Relaxed structures: Mg2Zn

The outermost plane of Mg on both faces of a (001) film of Mg2Zn was replaced by Ag, Cd or In. The film has 12 atoms in its cell. They relaxed, at the in-plane lattice that an earlier step gave it.

A (001) film of Mg2Zn, about 10 Å thick ({0001} on the underlying hexagonal axes), relaxed in PBE (GPAW):
12
Lattice="5.1864 -0.0026 0 -2.4814 4.5543 0 0 0 20.5218" pbc="T T F"
Mg 0.228 2.42 6.408
Mg 2.777 3.941 6.448
Zn 2.753 0.978 6.597
Mg 4.458 1.052 9.031
Zn 1.889 2.497 8.98
Mg -0.592 4.026 8.974
Mg 2.553 0.968 11.547
Zn 0.072 2.498 11.542
Mg 2.689 3.939 11.491
Zn -0.792 4.016 13.925
Mg 4.37 1.051 14.074
Mg 1.732 2.574 14.113

A (001) film of Mg2Zn, about 10 Å thick ({0001} on the underlying hexagonal axes), with Ag for the outermost Mg, relaxed in PBE (GPAW):
12
Lattice="5.1864 -0.0026 0 -2.4814 4.5543 0 0 0 20.7047" pbc="T T F"
Zn 2.635 0.965 6.782
Ag 0.174 2.462 6.866
Ag 2.762 3.981 6.886
Mg 4.448 1.008 9.087
Mg -0.636 3.99 9.098
Zn 1.893 2.479 9.152
Mg 2.596 1.004 11.607
Zn 0.068 2.515 11.553
Mg 2.699 3.984 11.617
Ag 4.384 1.011 13.819
Ag 1.787 2.532 13.838
Zn -0.675 4.029 13.923

A (001) film of Mg2Zn, about 10 Å thick ({0001} on the underlying hexagonal axes), with Cd for the outermost Mg, relaxed in PBE (GPAW):
12
Lattice="5.1864 -0.0026 0 -2.4814 4.5543 0 0 0 20.7047" pbc="T T F"
Cd 0.147 2.534 6.459
Cd 2.72 4.066 6.457
Zn 2.659 1.135 6.746
Mg -0.647 4.029 9.028
Mg 4.428 1.038 9.088
Zn 1.865 2.502 9.175
Zn 0.096 2.492 11.53
Mg 2.719 3.954 11.617
Mg 2.608 0.965 11.676
Zn -0.698 3.859 13.958
Cd 4.427 0.925 14.248
Cd 1.813 2.461 14.246

A (001) film of Mg2Zn, about 10 Å thick ({0001} on the underlying hexagonal axes), with In for the outermost Mg, relaxed in PBE (GPAW):
12
Lattice="5.1864 -0.0026 0 -2.4814 4.5543 0 0 0 20.7047" pbc="T T F"
In 0.055 2.502 6.328
In 2.629 4.009 6.518
Zn 2.565 1.097 6.901
Mg 4.442 1.027 9.108
Mg -0.651 3.985 9.085
Zn 1.855 2.492 9.231
Zn 0.105 2.502 11.474
Mg 2.612 1.009 11.619
Mg 2.705 3.964 11.597
Zn -0.604 3.897 13.804
In 4.518 0.983 14.187
In 1.905 2.493 14.376
